Relaxed structures: Sn2GeSi

In Sn2GeSi, one Sn atom in 14 (next to 1 Si and 3 Sn) was replaced by Ga, In or Sb. All runs used one cell of 28 atoms, in which the atoms and the lattice relaxed.

Ga substituting for Sn (next to 1 Si and 3 Sn) in Sn2GeSi (R3m), 1 in 14, relaxed in PBE (Quantum ESPRESSO):
{"group": "R3", "cell": {"a": 11.292, "c": 21.688}, "sites": [["Ga", "3a", 0, 0, 0.9064], ["Ge", "3a", 0, 0, 0.3865], ["Ge", "9b", 0.0468, 0.2365, 0.0535], ["Ge", "9b", 0.1434, 0.7137, 0.3879], ["Si", "3a", 0, 0, 0.0183], ["Si", "9b", 0.0475, 0.2378, 0.688], ["Si", "9b", 0.1423, 0.7147, 0.0221], ["Sn", "3a", 0, 0, 0.5101], ["Sn", "9b", 0.0494, 0.2399, 0.1776], ["Sn", "9b", 0.0553, 0.2429, 0.5672], ["Sn", "9b", 0.1402, 0.716, 0.9013], ["Sn", "9b", 0.1573, 0.7083, 0.5119]]}

In substituting for Sn (next to 1 Si and 3 Sn) in Sn2GeSi (R3m), 1 in 14, relaxed in PBE (Quantum ESPRESSO):
{"group": "R3", "cell": {"a": 11.317, "c": 21.927}, "sites": [["Ge", "3a", 0, 0, 0.1854], ["Ge", "9b", 0.0481, 0.8093, 0.8522], ["Ge", "9b", 0.1425, 0.4284, 0.1824], ["In", "3a", 0, 0, 0.6624], ["Si", "3a", 0, 0, 0.5452], ["Si", "9b", 0.049, 0.8097, 0.2171], ["Si", "9b", 0.1433, 0.4279, 0.5503], ["Sn", "3a", 0, 0, 0.0618], ["Sn", "9b", 0.0437, 0.8173, 0.7297], ["Sn", "9b", 0.0505, 0.8082, 0.3372], ["Sn", "9b", 0.1416, 0.4242, 0.0594], ["Sn", "9b", 0.1474, 0.4247, 0.6702]]}

Sb substituting for Sn (next to 1 Si and 3 Sn) in Sn2GeSi (R3m), 1 in 14, relaxed in PBE (Quantum ESPRESSO):
{"group": "R3", "cell": {"a": 11.452, "c": 21.631}, "sites": [["Ge", "3a", 0, 0, 0.184], ["Ge", "9b", 0.047, 0.8104, 0.8516], ["Ge", "9b", 0.1421, 0.4272, 0.1852], ["Sb", "3a", 0, 0, 0.6715], ["Si", "3a", 0, 0, 0.5491], ["Si", "9b", 0.0468, 0.8095, 0.2153], ["Si", "9b", 0.1424, 0.4286, 0.5493], ["Sn", "3a", 0, 0, 0.0597], ["Sn", "9b", 0.0483, 0.8051, 0.7266], ["Sn", "9b", 0.0506, 0.8133, 0.3363], ["Sn", "9b", 0.141, 0.4292, 0.6702], ["Sn", "9b", 0.1458, 0.4286, 0.0606]]}

Sb substituting for Sn (next to 1 Si and 3 Sn) in Sn2GeSi (R3m), 1 in 14, relaxed in r2SCAN (VASP):
{"group": "R3", "cell": {"a": 11.321, "c": 21.378}, "sites": [["Ge", "3a", 0, 0, 0.5307], ["Ge", "9b", 0.0483, 0.2396, 0.1963], ["Ge", "9b", 0.1437, 0.7137, 0.5296], ["Sb", "3a", 0, 0, 0.0427], ["Si", "3a", 0, 0, 0.1656], ["Si", "9b", 0.0472, 0.2381, 0.8315], ["Si", "9b", 0.1429, 0.7136, 0.1655], ["Sn", "3a", 0, 0, 0.6547], ["Sn", "9b", 0.0457, 0.2377, 0.7101], ["Sn", "9b", 0.0505, 0.2383, 0.3207], ["Sn", "9b", 0.1385, 0.7147, 0.6543], ["Sn", "9b", 0.1465, 0.7172, 0.044]]}
